Computed properties of RhPtCuAl3 (P4mm)

This crystal was modelled from RhPtNiAl3 (P4mm; itself made from NiAl by substitution) by replacing Ni by Cu.

How was it computed?
Structure relaxed by PBEsol in a DFT program. Relaxed separately: the machine-learned potential PET-OMat-S.

Computing times, on virtual CPUs of a shared Intel Xeon (Granite Rapids) server
Method | k-points | One run
PBEsol | 14×14×4 | 77 s on 1 CPU
r2SCAN | 14×14×4 | 2 min on 1 CPU
PET-OMat-S | n/a | under 1 s on 1 CPU
One run is the wall time to compute the 6-atom cell from scratch, at fixed geometry with those k-points, plus any analysis of its bands, orbitals and charges, which differs between methods.

The plasma energy is the unscreened one, from the bands' slopes on the Fermi surface, which was sampled on a fine grid of its own, and not on the k-mesh. It is not the plasmon's energy, which is shifted by transitions between bands. Among metals that have been measured, Drude fits to optical data mostly come within 10% of such values for simple and noble metals. They are up to about 40% lower for transition metals and their compounds, and lower still for strongly correlated ones. The mean over directions is a root mean square. Spin-orbit coupling can matter with Pt: in tests on metals with 5d elements, it lowered the plasma energy by 5% typically and 17% at most. The product ρλ of resistivity and mean free path follows from the Fermi surface alone, which was sampled on a fine grid of its own, and not on the k-mesh. It assumes one mean free path λ for all electrons, and gives neither ρ nor λ by itself. The smaller it is, the less resistivity a thin film's or wire's surfaces add. As a guide to real films it is rough: among metals that have been measured, fits to resistivity against thickness match it for some, and are larger for most, at times tenfold. The mean over directions is a harmonic one, and can be far from the value in any one direction: here the values in the basal plane and along c differ by a factor of up to 1.5. Spin-orbit coupling can matter with Pt: in tests on W and Pt, it raised ρλ by 10 to 25%.

Where are the atoms?
The crystal is tetragonal (P4mm). Its primitive cell in JSON:
{"lattice_angstrom": [[3.018, 0.0, 0.0], [0.0, 3.018, 0.0], [0.0, 0.0, 8.8746]], "species": ["Al", "Al", "Al", "Cu", "Rh", "Pt"], "fractional": [[0.5, 0.5, 0.1739], [0.5, 0.5, 0.5008], [0.5, 0.5, 0.8263], [0.0, 0.0, 0.6626], [0.0, 0.0, 0.3383], [0.0, 0.0, 0.9982]]}

What does the calculation predict?
Formation energy (eV/atom): PBEsol gives −0.753, PET-OMat-S gives −0.745
Volume per atom (Å³): PBEsol gives 13.47, PET-OMat-S gives 13.88
Drude plasma energy (mean over directions), in eV: PBEsol gives 5.02
Resistivity times mean free path, ρλ (mean over directions), in 10⁻¹⁶ Ω m²: PBEsol gives 12.4

It has no band gap in PBEsol.

What is known of its stability?
At 0 K, PBEsol finds it unstable against strain.